Crystal record: YNi2In (Pmma)

The starting structure is a calculated one, made by putting other elements into a structure from the Materials Project or the Crystallography Open Database and relaxing it with the learned potential PET-OMat.

The geometry is from PBEsol (VASP, 500 eV cutoff) under symmetry constraints. Single-point runs followed with the hybrid HSE06 (our DFT code). Values from the machine-learned potential SevenNet-l3i5 and r2SCAN (our DFT code) follow a separate relaxation.

Computing times, on virtual CPUs of a shared AMD EPYC server
Method | k-points | One run
PBEsol (VASP) | 8×10×6 | not given
MS-PBEl (VASP) | 8×10×6 | not given
r2SCAN (our DFT code) | 8×10×6 | 2.2 min on 1 CPU
HSE06 (our DFT code) | 7×8×5 | 5.5 min on 6 CPUs
HISS (our DFT code) | 7×8×5 | 5.7 min on 6 CPUs
SevenNet-l3i5 | n/a | under 1 s on 1 CPU
One run is the wall time to compute the 8-atom cell from scratch, at fixed geometry with those k-points, plus any analysis of its bands, orbitals and charges, which differs between methods.

The properties listed below are for a state with no moment on Ni. HSE06 tends to make a metal's bands too wide and its moments too large, so a GGA is often nearer to measurement. The density of states is a broadened average over interpolated bands, and can be 20% or more from the value at the Fermi level itself.

The crystal is orthorhombic (Pmma). Its primitive cell in POSCAR format:
YNi2In
1.0
5.0226 0 0
0 3.953 0
0 0 6.9346
Ni Y In
4 2 2
Direct
0.5 0.5 0
0 0.5 0
0.75 0 0.8892
0.25 0 0.1108
0.75 0 0.269
0.25 0 0.731
0.75 0.5 0.6465
0.25 0.5 0.3535

Property | PBEsol | HSE06 | SevenNet-l3i5 | r2SCAN
Formation energy (eV/atom) | −0.487 | n/a | −0.469 | −0.474
Volume per atom (Å³) | 17.21 | n/a | 18.14 | 17.63
Bulk modulus (GPa) | n/a | n/a | 87 | 99
Density of states within 0.4 eV of E_F (states/eV per atom) | 0.68 | 0.46 | n/a | 0.67
Shear modulus (GPa) | n/a | n/a | 27 | 48
Debye temperature from elasticity (K) | n/a | n/a | 243 | 323

It has no band gap in PBEsol. It has none in HSE06 or HISS either.

At 0 K, PBEsol in our DFT code finds no imaginary vibration at the zone centre.